Relaxed structures: FeCo2Ge

In FeCo2Ge, one Co atom in 16 was replaced by Si, As or Sn. All runs used one cell of 32 atoms, in which the atoms and the lattice relaxed.

Si substituting for Co in FeCo2Ge (Fm-3m), 1 in 16, spin-polarized, relaxed in r2SCAN:
{"group": "F-43m", "cell": {"a": 11.465}, "sites": [["Co", "4b", 0, 0, 0.5], ["Co", "4c", 0.25, 0.25, 0.25], ["Co", "4d", 0.25, 0.25, 0.75], ["Co", "24f", 0, 0, 0.2471], ["Co", "24g", 0.0003, 0.25, 0.75], ["Fe", "16e", 0.1235, 0.1235, 0.6235], ["Fe", "16e", 0.1252, 0.1252, 0.1252], ["Ge", "16e", 0.1254, 0.1254, 0.3746], ["Ge", "16e", 0.1301, 0.1301, 0.8699], ["Si", "4a", 0, 0, 0]]}

Si substituting for Co in FeCo2Ge (Fm-3m), 1 in 16, spin-polarized, relaxed in PBEsol:
{"group": "F-43m", "cell": {"a": 11.325}, "sites": [["Co", "4b", 0, 0, 0.5], ["Co", "4c", 0.25, 0.25, 0.25], ["Co", "4d", 0.25, 0.25, 0.75], ["Co", "24f", 0, 0, 0.251], ["Co", "24g", 0.0001, 0.25, 0.25], ["Fe", "16e", 0.1212, 0.1212, 0.1212], ["Fe", "16e", 0.1233, 0.1233, 0.6233], ["Ge", "16e", 0.1266, 0.1266, 0.3734], ["Ge", "16e", 0.1302, 0.1302, 0.8698], ["Si", "4a", 0, 0, 0]]}

As substituting for Co in FeCo2Ge (Fm-3m), 1 in 16, spin-polarized, relaxed in r2SCAN:
{"group": "F-43m", "cell": {"a": 11.517}, "sites": [["As", "4a", 0, 0, 0], ["Co", "4b", 0, 0, 0.5], ["Co", "4c", 0.25, 0.25, 0.25], ["Co", "4d", 0.25, 0.25, 0.75], ["Co", "24f", 0, 0, 0.2507], ["Co", "24g", 0.0004, 0.25, 0.25], ["Fe", "16e", 0.1232, 0.1232, 0.6232], ["Fe", "16e", 0.1266, 0.1266, 0.1266], ["Ge", "16e", 0.1251, 0.1251, 0.3749], ["Ge", "16e", 0.1327, 0.1327, 0.8673]]}

As substituting for Co in FeCo2Ge (Fm-3m), 1 in 16, spin-polarized, relaxed in PBEsol:
{"group": "F-43m", "cell": {"a": 11.376}, "sites": [["As", "4a", 0, 0, 0], ["Co", "4b", 0, 0, 0.5], ["Co", "4c", 0.25, 0.25, 0.25], ["Co", "4d", 0.25, 0.25, 0.75], ["Co", "24f", 0, 0, 0.2521], ["Co", "24g", 0.0004, 0.25, 0.25], ["Fe", "16e", 0.1228, 0.1228, 0.6228], ["Fe", "16e", 0.1235, 0.1235, 0.1235], ["Ge", "16e", 0.1261, 0.1261, 0.3739], ["Ge", "16e", 0.1328, 0.1328, 0.8672]]}

Sn substituting for Co in FeCo2Ge (Fm-3m), 1 in 16, spin-polarized, relaxed in r2SCAN:
{"group": "F-43m", "cell": {"a": 11.576}, "sites": [["Co", "4b", 0, 0, 0.5], ["Co", "4c", 0.25, 0.25, 0.25], ["Co", "4d", 0.25, 0.25, 0.75], ["Co", "24f", 0, 0, 0.2488], ["Co", "24g", 0.0001, 0.25, 0.75], ["Fe", "16e", 0.123, 0.123, 0.623], ["Fe", "16e", 0.1302, 0.1302, 0.1302], ["Ge", "16e", 0.1246, 0.1246, 0.3754], ["Ge", "16e", 0.1343, 0.1343, 0.8657], ["Sn", "4a", 0, 0, 0]]}

Sn substituting for Co in FeCo2Ge (Fm-3m), 1 in 16, spin-polarized, relaxed in PBEsol:
{"group": "F-43m", "cell": {"a": 11.435}, "sites": [["Co", "4b", 0, 0, 0.5], ["Co", "4c", 0.25, 0.25, 0.25], ["Co", "4d", 0.25, 0.25, 0.75], ["Co", "24f", 0, 0, 0.2478], ["Co", "24g", 0.0001, 0.25, 0.25], ["Fe", "16e", 0.1219, 0.1219, 0.6219], ["Fe", "16e", 0.1303, 0.1303, 0.1303], ["Ge", "16e", 0.1242, 0.1242, 0.3758], ["Ge", "16e", 0.1352, 0.1352, 0.8648], ["Sn", "4a", 0, 0, 0]]}
